Relaxed structures: Co4NiCu3

One point defect at a time was put into Co4NiCu3: Co vacancy (next to 6 Co and 6 Cu); Cu-on-Co antisite (next to 6 Co, 4 Cu and 2 Ni); Ni vacancy. The perfect cell has 32 atoms. Its lattice was held, and the atoms relaxed.

A neutral Co vacancy (next to 6 Co and 6 Cu) in Co4NiCu3 (R-3m), 32-atom cell, spin-polarized, relaxed in r2SCAN:
{"group": "R-3m", "cell": {"a": 9.968, "c": 12.291}, "sites": [["Co", "9d", 0, 0.5, 0.5], ["Co", "18f", 0, 0.2523, 0], ["Co", "18h", 0.0824, 0.1649, 0.6688], ["Cu", "18g", 0, 0.2434, 0.5], ["Cu", "18h", 0.0844, 0.1688, 0.1652], ["Ni", "3a", 0, 0, 0], ["Ni", "9e", 0, 0.5, 0]]}

A neutral Co vacancy (next to 6 Co and 6 Cu) in Co4NiCu3 (R-3m), 32-atom cell, spin-polarized, relaxed in PBEsol:
{"group": "R-3m", "cell": {"a": 9.902, "c": 12.133}, "sites": [["Co", "9d", 0, 0.5, 0.5], ["Co", "18f", 0, 0.2516, 0], ["Co", "18h", 0.0821, 0.1641, 0.6687], ["Cu", "18g", 0, 0.2448, 0.5], ["Cu", "18h", 0.0843, 0.1685, 0.1653], ["Ni", "3a", 0, 0, 0], ["Ni", "9e", 0, 0.5, 0]]}

A neutral Cu-on-Co antisite (next to 6 Co, 4 Cu and 2 Ni) in Co4NiCu3 (R-3m), 32-atom cell, spin-polarized, relaxed in r2SCAN:
{"group": "C2/m", "cell": {"a": 10.013, "b": 9.968, "c": 7.064, "beta": 90.37}, "sites": [["Co", "2d", 0, 0.5, 0.5], ["Co", "4e", 0.25, 0.25, 0], ["Co", "4g", 0, 0.2497, 0], ["Co", "4i", 0.2462, 0.5, 0.4993], ["Co", "8j", 0.1252, 0.3747, 0.7505], ["Co", "8j", 0.1265, 0.1258, 0.7515], ["Cu", "2a", 0, 0, 0], ["Cu", "2b", 0, 0.5, 0], ["Cu", "2c", 0, 0, 0.5], ["Cu", "4f", 0.25, 0.25, 0.5], ["Cu", "8j", 0.1243, 0.3747, 0.2493], ["Cu", "8j", 0.1245, 0.1247, 0.2513], ["Ni", "4h", 0, 0.2509, 0.5], ["Ni", "4i", 0.2499, 0.5, 0.9986]]}

A neutral Cu-on-Co antisite (next to 6 Co, 4 Cu and 2 Ni) in Co4NiCu3 (R-3m), 32-atom cell, spin-polarized, relaxed in PBEsol:
{"group": "C2/m", "cell": {"a": 9.905, "b": 9.902, "c": 7.003, "beta": 90.02}, "sites": [["Co", "2d", 0, 0.5, 0.5], ["Co", "4e", 0.25, 0.25, 0], ["Co", "4g", 0, 0.2497, 0], ["Co", "4i", 0.2467, 0.5, 0.498], ["Co", "8j", 0.1255, 0.3751, 0.7505], ["Co", "8j", 0.1275, 0.1256, 0.7525], ["Cu", "2a", 0, 0, 0], ["Cu", "2b", 0, 0.5, 0], ["Cu", "2c", 0, 0, 0.5], ["Cu", "4f", 0.25, 0.25, 0.5], ["Cu", "8j", 0.1239, 0.3747, 0.249], ["Cu", "8j", 0.1247, 0.125, 0.2506], ["Ni", "4h", 0, 0.2513, 0.5], ["Ni", "4i", 0.2495, 0.5, 0.9984]]}

A neutral Ni vacancy in Co4NiCu3 (R-3m), 32-atom cell, spin-polarized, relaxed in r2SCAN:
{"group": "R-3m", "cell": {"a": 9.968, "c": 12.291}, "sites": [["Co", "3b", 0, 0, 0.5], ["Co", "9d", 0, 0.5, 0.5], ["Co", "18f", 0, 0.2479, 0], ["Co", "18h", 0.0828, 0.1655, 0.6679], ["Cu", "18g", 0, 0.2502, 0.5], ["Cu", "18h", 0.0825, 0.1649, 0.1639], ["Ni", "9e", 0, 0.5, 0]]}

A neutral Ni vacancy in Co4NiCu3 (R-3m), 32-atom cell, spin-polarized, relaxed in PBEsol:
{"group": "R-3m", "cell": {"a": 9.902, "c": 12.133}, "sites": [["Co", "3b", 0, 0, 0.5], ["Co", "9d", 0, 0.5, 0.5], ["Co", "18f", 0, 0.2492, 0], ["Co", "18h", 0.0828, 0.1656, 0.6678], ["Cu", "18g", 0, 0.2502, 0.5], ["Cu", "18h", 0.0823, 0.1646, 0.1635], ["Ni", "9e", 0, 0.5, 0]]}
